Relaxed structures: CsGeCl3

In CsGeCl3, a fraction x of the Cl atoms was replaced by Br. Every composition used one cell of 5 atoms with 3 of these sites, and the atoms and the lattice relaxed.

CsGeBrCl2 (Cm), relaxed in PBE (ABINIT):
{"group": "Cm", "cell": {"a": 7.94, "b": 7.799, "c": 5.69, "beta": 91.52}, "sites": [["Br", "2a", 0.4893, 0, 0.0302], ["Cl", "4b", 0.2242, 0.273, 0.5105], ["Cs", "2a", 0.4962, 0.5, 0.9995], ["Ge", "2a", 0.0221, 0.5, 0.4934]]}

CsGeBr2Cl (Cm), relaxed in PBE (ABINIT):
{"group": "Cm", "cell": {"a": 8.184, "b": 8.006, "c": 5.584, "beta": 91.73}, "sites": [["Br", "4b", 0.2728, 0.2403, 0.4909], ["Cl", "2a", 0.0068, 0.5, 0.9509], ["Cs", "2a", 0.0048, 0, 0.9967], ["Ge", "2a", 0.4869, 0, 0.5266]]}

CsGeBr3 (R3m), relaxed in r2SCAN (VASP):
{"group": "R3m", "cell": {"a": 7.927, "c": 10.033}, "sites": [["Br", "9b", 0.1747, 0.3493, 0.3149], ["Cs", "3a", 0, 0, 0.9939], ["Ge", "3a", 0, 0, 0.5173]]}
